Relaxed structures: AlAs

The amount of Zn in AlAs was varied, by putting it in place of one Al atom in cells of 54, 32 and 16 atoms. In each cell the atoms and the lattice relaxed.

Zn substituting for Al in AlAs (Fm-3m), 3.7% Zn, relaxed in PBEsol (VASP):
{"group": "Fm-3m", "cell": {"a": 15.757}, "sites": [["Al", "24e", 0, 0, 0.3334], ["Al", "32f", 0.1664, 0.1664, 0.3336], ["Al", "48h", 0, 0.166, 0.166], ["As", "4b", 0, 0, 0.5], ["As", "24e", 0, 0, 0.168], ["As", "32f", 0.167, 0.167, 0.167], ["As", "48i", 0, 0.1671, 0.3329], ["Zn", "4a", 0, 0, 0]]}

Zn substituting for Al in AlAs (Fm-3m), 6.25% Zn, relaxed in PBEsol (VASP):
{"group": "Im-3m", "cell": {"a": 10.5}, "sites": [["Al", "6b", 0, 0, 0.5], ["Al", "24h", 0, 0.2492, 0.2492], ["As", "8c", 0.25, 0.25, 0.25], ["As", "12d", 0, 0.25, 0.5], ["As", "12e", 0, 0, 0.2524], ["Zn", "2a", 0, 0, 0]]}

Zn substituting for Al in AlAs (Fm-3m), 12.5% Zn, relaxed in PBEsol (VASP):
{"group": "Fm-3m", "cell": {"a": 10.5}, "sites": [["Al", "4b", 0, 0, 0.5], ["Al", "24d", 0, 0.25, 0.25], ["As", "8c", 0.25, 0.25, 0.25], ["As", "24e", 0, 0, 0.2507], ["Zn", "4a", 0, 0, 0]]}
